Relaxed structures from a DFT study of Mg on In's site in InN (P63mc)

They can include metastable forms, forms that only their symmetry keeps from distorting, and reference structures, such as a clean host or a free molecule. Many lattices were held, and may come from another functional.

A supercell with the defect (35 In, 1 Mg and 36 N atoms, charge -1), relaxed in r2SCAN:
72
Lattice="10.6553 0 0 5.3277 9.2278 0 0 0 11.4581" pbc="T T T"
N 10.652 2.047 2.1
N 3.55 2.047 2.161
N 7.099 2.047 2.161
N 5.324 5.123 2.166
N 8.876 5.125 2.161
N 12.428 5.125 2.161
N 7.102 8.198 2.161
N 10.652 8.199 2.16
N 14.202 8.198 2.161
In 1.743 1.039 2.819
In 5.324 1.025 2.847
In 8.905 1.039 2.819
In 3.544 4.096 2.847
In 7.104 4.096 2.847
In 10.651 4.064 2.819
In 5.324 7.178 2.847
In 8.873 7.173 2.847
In 12.429 7.173 2.847
N 1.779 1.028 5.009
N 5.331 1.029 5.026
N 8.883 1.028 5.009
N 3.554 4.103 5.026
N 7.108 4.103 5.026
N 10.659 4.104 5.009
N 5.331 7.181 5.026
N 8.883 7.18 5.026
N 12.435 7.18 5.026
In 3.548 2.049 5.718
In 7.115 2.049 5.718
In 10.659 2.054 5.711
In 5.331 5.13 5.716
In 8.891 5.126 5.718
In 12.427 5.126 5.718
In 7.108 8.215 5.718
In 10.659 8.206 5.72
In 14.21 8.215 5.718
N 3.543 2.044 7.891
N 7.106 2.044 7.891
N 10.652 2.047 7.874
N 5.324 5.123 7.889
N 8.882 5.12 7.891
N 12.422 5.12 7.891
N 7.1 8.206 7.891
N 10.652 8.199 7.894
N 14.203 8.206 7.891
In 1.758 1.03 8.629
In 5.324 1.026 8.59
In 8.89 1.03 8.629
In 3.545 4.096 8.585
In 7.102 4.097 8.585
In 10.651 4.082 8.629
In 5.324 7.177 8.585
In 8.872 7.172 8.59
In 12.431 7.172 8.59
N 5.331 1.036 10.763
N 1.732 1.055 10.781
N 8.931 1.055 10.781
N 10.659 4.049 10.781
N 3.557 4.105 10.757
N 7.105 4.105 10.757
N 5.331 7.178 10.757
N 8.877 7.176 10.763
N 12.441 7.176 10.763
In 3.522 2.043 11.437
In 7.141 2.043 11.437
In 5.331 5.13 11.447
In 8.909 5.107 11.437
In 12.409 5.107 11.437
In 7.1 8.24 11.437
In 10.659 8.206 11.44
In 14.218 8.24 11.437
Mg 10.659 2.054 11.45

A supercell with the defect (95 In, 1 Mg and 96 N atoms, charge -1), relaxed in r2SCAN:
192
Lattice="14.2071 0 0 7.1036 12.3037 0 0 0 17.1871" pbc="T T T"
N 14.206 2.05 2.101
N 3.553 2.05 2.161
N 7.103 2.049 2.165
N 10.653 2.049 2.161
N 5.329 5.127 2.164
N 8.878 5.127 2.164
N 12.431 5.127 2.161
N 15.983 5.127 2.161
N 7.103 8.2 2.164
N 10.655 8.202 2.165
N 14.206 8.203 2.162
N 17.758 8.202 2.165
N 8.88 11.277 2.161
N 12.431 11.277 2.162
N 15.981 11.277 2.162
N 19.532 11.277 2.161
In 1.745 1.043 2.817
In 5.321 1.026 2.846
In 8.884 1.026 2.846
In 12.46 1.042 2.817
In 3.548 4.099 2.843
In 10.659 4.098 2.842
In 14.207 4.066 2.817
In 12.432 7.171 2.846
In 15.981 7.171 2.846
In 7.103 10.257 2.842
In 10.65 10.257 2.846
In 14.206 10.252 2.85
In 17.762 10.256 2.846
In 7.103 4.1 2.852
In 5.326 7.177 2.852
In 8.879 7.177 2.852
N 1.778 1.026 5.01
N 5.33 1.025 5.025
N 8.879 1.025 5.024
N 12.432 1.026 5.01
N 3.554 4.103 5.022
N 7.105 4.102 5.028
N 10.655 4.103 5.021
N 14.208 4.103 5.01
N 5.329 7.178 5.028
N 8.88 7.178 5.028
N 12.432 7.179 5.024
N 15.984 7.179 5.024
N 7.104 10.252 5.021
N 10.657 10.253 5.024
N 14.208 10.254 5.027
N 17.758 10.253 5.024
In 3.548 2.05 5.704
In 10.661 2.049 5.704
In 7.104 2.05 5.715
In 14.208 2.051 5.696
In 5.327 5.126 5.716
In 8.883 5.126 5.716
In 12.436 5.124 5.704
In 15.98 5.125 5.704
In 7.105 8.206 5.716
In 10.657 8.204 5.715
In 14.208 8.202 5.715
In 17.759 8.204 5.715
In 8.88 11.284 5.704
In 12.431 11.28 5.715
In 15.984 11.28 5.715
In 19.536 11.284 5.704
N 3.551 2.05 7.882
N 7.103 2.049 7.891
N 10.654 2.05 7.882
N 14.206 2.05 7.876
N 5.327 5.125 7.891
N 8.879 5.125 7.891
N 12.43 5.126 7.882
N 15.983 5.126 7.882
N 7.103 8.202 7.891
N 10.655 8.202 7.891
N 14.206 8.201 7.891
N 17.758 8.202 7.891
N 8.879 11.277 7.882
N 12.43 11.278 7.891
N 15.982 11.277 7.891
N 19.534 11.277 7.882
In 1.773 1.025 8.572
In 5.324 1.026 8.582
In 8.881 1.026 8.582
In 12.432 1.025 8.572
In 3.548 4.099 8.579
In 7.103 4.1 8.582
In 10.657 4.098 8.579
In 14.206 4.098 8.572
In 5.326 7.177 8.582
In 8.879 7.176 8.582
In 12.43 7.173 8.581
In 15.982 7.173 8.582
In 7.103 10.256 8.579
In 10.652 10.254 8.581
In 14.206 10.252 8.583
In 17.76 10.254 8.582
N 1.776 1.027 10.743
N 12.433 1.026 10.743
N 14.208 4.101 10.743
N 5.327 1.027 10.756
N 8.882 1.027 10.756
N 3.551 4.101 10.753
N 7.104 4.102 10.756
N 10.658 4.101 10.753
N 5.328 7.178 10.756
N 8.88 7.178 10.756
N 12.432 7.176 10.755
N 15.984 7.176 10.755
N 7.104 10.257 10.753
N 10.654 10.255 10.756
N 14.208 10.254 10.757
N 17.761 10.255 10.756
In 14.208 2.051 11.449
In 5.326 5.126 11.449
In 8.883 5.126 11.449
In 7.104 8.206 11.449
In 3.546 2.049 11.454
In 10.663 2.049 11.454
In 7.104 2.05 11.451
In 12.437 5.123 11.454
In 15.979 5.123 11.454
In 10.657 8.204 11.451
In 14.208 8.201 11.451
In 17.759 8.204 11.451
In 8.879 11.286 11.454
In 12.43 11.28 11.451
In 15.985 11.28 11.451
In 19.537 11.286 11.454
N 3.544 2.047 13.622
N 7.103 2.048 13.623
N 10.661 2.047 13.622
N 14.206 2.05 13.605
N 5.326 5.125 13.621
N 8.88 5.125 13.621
N 12.437 5.121 13.622
N 15.976 5.121 13.622
N 7.103 8.203 13.621
N 10.656 8.203 13.623
N 14.206 8.201 13.623
N 17.757 8.202 13.623
N 8.877 11.286 13.622
N 12.43 11.278 13.623
N 15.983 11.278 13.623
N 19.535 11.285 13.622
In 5.32 1.028 14.319
In 8.885 1.027 14.319
In 3.547 4.098 14.317
In 7.103 4.1 14.315
In 10.659 4.098 14.317
In 5.327 7.177 14.315
In 8.879 7.177 14.315
In 12.431 7.169 14.319
In 15.981 7.169 14.319
In 7.103 10.258 14.317
In 10.649 10.257 14.319
In 14.206 10.252 14.316
In 17.763 10.256 14.319
In 1.759 1.034 14.36
In 12.445 1.033 14.36
In 14.206 4.082 14.36
N 5.323 1.032 16.49
N 8.885 1.032 16.49
N 1.728 1.056 16.51
N 12.48 1.054 16.51
N 14.209 4.045 16.51
N 3.555 4.103 16.487
N 7.105 4.104 16.487
N 10.655 4.103 16.487
N 5.33 7.177 16.487
N 8.879 7.177 16.487
N 12.43 7.17 16.491
N 15.986 7.17 16.49
N 7.104 10.253 16.487
N 10.649 10.256 16.491
N 14.208 10.254 16.488
N 17.767 10.255 16.491
In 3.513 2.042 17.167
In 10.696 2.041 17.167
In 7.104 2.051 17.176
Mg 14.206 2.05 17.18
In 5.324 5.125 17.177
In 8.886 5.124 17.176
In 12.461 5.097 17.167
In 15.955 5.097 17.167
In 7.105 8.21 17.176
In 10.657 8.204 17.176
In 14.208 8.197 17.173
In 17.759 8.203 17.176
In 8.869 11.32 17.167
In 12.427 11.282 17.173
In 15.989 11.282 17.173
In 19.546 11.319 17.168

A supercell with the defect (35 In, 1 Mg and 36 N atoms, charge -1), relaxed in HSE06 with r2SCAN's correction to the forces for the k-mesh:
72
Lattice="10.6243 0 0 5.3121 9.2009 0 0 0 11.4247" pbc="T T T"
N 10.621 2.042 2.105
N 3.54 2.041 2.156
N 7.078 2.041 2.156
N 5.309 5.108 2.16
N 8.85 5.11 2.156
N 12.392 5.11 2.156
N 7.081 8.174 2.156
N 10.621 8.176 2.155
N 14.161 8.174 2.156
In 1.739 1.035 2.812
In 5.308 1.022 2.838
In 8.878 1.035 2.812
In 3.534 4.084 2.838
In 7.083 4.084 2.839
In 10.62 4.054 2.812
In 5.308 7.157 2.838
In 8.848 7.152 2.838
In 12.393 7.152 2.838
N 1.774 1.025 4.996
N 5.316 1.025 5.012
N 8.857 1.025 4.996
N 3.544 4.092 5.011
N 7.087 4.092 5.012
N 10.628 4.092 4.996
N 5.316 7.16 5.012
N 8.857 7.159 5.012
N 12.399 7.159 5.012
In 3.538 2.044 5.701
In 7.093 2.044 5.701
In 10.628 2.048 5.693
In 5.316 5.115 5.699
In 8.865 5.111 5.701
In 12.391 5.111 5.701
In 7.087 8.19 5.701
In 10.628 8.182 5.703
In 14.169 8.19 5.701
N 3.534 2.039 7.868
N 7.084 2.039 7.868
N 10.621 2.041 7.851
N 5.309 5.108 7.867
N 8.855 5.106 7.868
N 12.387 5.106 7.868
N 7.08 8.181 7.868
N 10.621 8.175 7.871
N 14.162 8.181 7.868
In 1.754 1.027 8.6
In 5.308 1.023 8.566
In 8.863 1.027 8.6
In 3.535 4.085 8.561
In 7.082 4.085 8.56
In 10.621 4.071 8.6
In 5.308 7.156 8.56
In 8.847 7.151 8.566
In 12.394 7.151 8.566
N 1.736 1.047 10.745
N 5.316 1.032 10.731
N 8.896 1.047 10.745
N 10.628 4.048 10.745
N 3.547 4.093 10.726
N 7.084 4.093 10.726
N 5.316 7.156 10.726
N 8.851 7.155 10.731
N 12.404 7.156 10.731
In 3.513 2.037 11.404
In 7.119 2.038 11.404
Mg 10.628 2.048 11.415
In 5.316 5.115 11.413
In 8.882 5.092 11.404
In 12.373 5.092 11.404
In 7.079 8.215 11.404
In 10.628 8.182 11.406
In 14.176 8.215 11.404

A supercell with the defect (35 In, 1 Mg and 36 N atoms, charge -1), relaxed in PBEsol with r2SCAN's correction to the forces for the k-mesh:
72
Lattice="10.6145 0 0 5.3072 9.1924 0 0 0 11.4318" pbc="T T T"
N 10.611 2.039 2.097
N 3.536 2.038 2.155
N 7.071 2.038 2.155
N 5.304 5.103 2.159
N 8.842 5.105 2.155
N 12.379 5.105 2.155
N 7.074 8.167 2.155
N 10.611 8.167 2.154
N 14.147 8.167 2.155
In 1.736 1.035 2.816
In 5.303 1.02 2.842
In 8.87 1.035 2.817
In 10.611 4.049 2.817
In 3.53 4.08 2.841
In 7.076 4.08 2.841
In 8.839 7.145 2.842
In 12.382 7.145 2.842
In 5.303 7.151 2.841
N 1.773 1.025 4.997
N 5.311 1.025 5.013
N 8.85 1.025 4.997
N 3.541 4.088 5.012
N 7.082 4.088 5.012
N 10.619 4.088 4.997
N 5.311 7.154 5.012
N 8.849 7.153 5.013
N 12.388 7.153 5.013
In 3.536 2.042 5.706
In 7.087 2.042 5.706
In 10.618 2.047 5.7
In 5.311 5.111 5.704
In 8.857 5.107 5.706
In 12.38 5.107 5.706
In 7.081 8.183 5.706
In 10.618 8.175 5.708
In 14.156 8.183 5.706
N 3.53 2.036 7.871
N 7.077 2.036 7.871
N 10.611 2.039 7.857
N 5.304 5.103 7.87
N 8.847 5.101 7.872
N 12.375 5.101 7.871
N 7.073 8.173 7.871
N 10.611 8.167 7.875
N 14.148 8.173 7.871
In 1.753 1.025 8.608
In 5.303 1.022 8.572
In 8.853 1.025 8.608
In 3.532 4.081 8.567
In 7.075 4.081 8.567
In 10.611 4.068 8.608
In 5.303 7.15 8.567
In 8.838 7.144 8.573
In 12.383 7.144 8.573
N 5.311 1.032 10.737
N 3.544 4.089 10.731
N 7.079 4.089 10.731
N 8.843 7.149 10.737
N 12.394 7.149 10.737
N 5.311 7.151 10.731
N 1.729 1.05 10.752
N 8.893 1.05 10.753
N 10.619 4.038 10.753
In 3.51 2.035 11.412
In 7.112 2.035 11.412
Mg 10.618 2.047 11.422
In 5.311 5.111 11.422
In 8.875 5.088 11.412
In 12.362 5.088 11.412
In 7.074 8.208 11.412
In 10.618 8.175 11.415
In 14.162 8.208 11.412
